Relaxed structures: AlAs

One point defect at a time was put into AlAs: Al vacancy; As-on-Al antisite; Al interstitial. The perfect cell has 32 atoms. Its lattice was held, and the atoms relaxed.

A neutral As-on-Al antisite in AlAs (F-43m), 32-atom cell, relaxed in PBEsol (VASP):
{"group": "I-43m", "cell": {"a": 11.362}, "sites": [["Al", "6b", 0, 0, 0.5], ["Al", "24g", 0.0009, 0.2516, 0.7484], ["As", "2a", 0, 0, 0], ["As", "8c", 0.1317, 0.1317, 0.1317], ["As", "24g", 0.1244, 0.1244, 0.6249]]}

A neutral Al interstitial in AlAs (F-43m), 32-atom cell, relaxed in PBEsol (VASP):
{"group": "R3m", "cell": {"a": 16.069, "c": 9.84}, "sites": [["Al", "3a", 0, 0, 0.472], ["Al", "3a", 0, 0, 0.7421], ["Al", "9b", 0.0841, 0.1682, 0.1586], ["Al", "9b", 0.1668, 0.3336, 0.8279], ["Al", "9b", 0.18, 0.09, 0.8325], ["Al", "18c", 0.0839, 0.4158, 0.1583], ["As", "3a", 0, 0, 0.2283], ["As", "9b", 0.0093, 0.5046, 0.2471], ["As", "9b", 0.0832, 0.1663, 0.9087], ["As", "9b", 0.1663, 0.0831, 0.5761], ["As", "18c", 0, 0.25, 0.2425]]}
